Relaxed structures: Cs2PdC2

Films of Cs2PdC2 with (11-20) faces were cut to different thicknesses. Each has the bulk's composition, and bare surfaces. The in-plane lattice was held at the bulk's, and all atoms relaxed.

Cs2PdC2 (P-3m1), relaxed in PBE (GPAW):
{"group": "P-3m1", "cell": {"a": 5.741, "c": 5.304}, "sites": [["C", "2c", 0, 0, 0.3801], ["Cs", "2d", "1/3", "2/3", 0.2741], ["Pd", "1a", 0, 0, 0]]}

The (11-20) surface of Cs2PdC2 (P-3m1), 5.8 Å film, relaxed in PBE (GPAW):
10
Lattice="5.3043 0 0 0 9.9433 0 0 0 15.8776" pbc="T T F"
Cs 3.665 2.5 6.081
Cs 1.64 7.443 6.081
Pd 0 0 7.916
C 2.016 0.001 7.916
C 3.288 -0.001 7.916
Pd 0 4.972 7.962
C 2.016 4.973 7.962
C 3.288 4.971 7.962
Cs 1.64 2.472 9.797
Cs 3.665 7.472 9.797

The (11-20) surface of Cs2PdC2 (P-3m1), 8.6 Å film, relaxed in PBE (GPAW):
15
Lattice="5.3043 0 0 0 9.9433 0 0 0 18.7553" pbc="T T F"
Cs 3.701 1.968 6.434
Cs 1.603 7.976 6.434
C 2.017 4.935 6.627
Pd 0 4.972 6.614
C 3.287 5.008 6.627
Pd 0 0 9.378
C 3.29 0.018 9.378
Cs 1.371 3.314 9.378
Cs 3.933 6.629 9.378
C 2.015 9.926 9.378
C 2.017 4.935 12.128
Pd 0 4.972 12.142
C 3.287 5.008 12.128
Cs 3.701 1.968 12.321
Cs 1.603 7.976 12.321

The (11-20) surface of Cs2PdC2 (P-3m1), 11.5 Å film, relaxed in PBE (GPAW):
20
Lattice="5.3043 0 0 0 9.9433 0 0 0 21.6329" pbc="T T F"
Cs 3.617 2 6.343
Cs 1.687 7.943 6.343
C 2.017 4.941 6.923
Pd 0 4.972 6.908
C 3.287 5.002 6.923
Pd 0 0 8.974
C 2.015 0 8.992
C 3.289 0 8.992
Cs 1.386 3.306 9.597
Cs 3.919 6.637 9.597
Cs 3.919 1.665 12.036
Cs 1.386 8.278 12.036
C 2.015 4.971 12.641
C 3.289 4.972 12.641
Pd 0 4.972 12.659
Pd 0 0 14.724
C 3.287 0.03 14.71
C 2.017 9.913 14.71
Cs 1.687 2.971 15.29
Cs 3.617 6.972 15.29
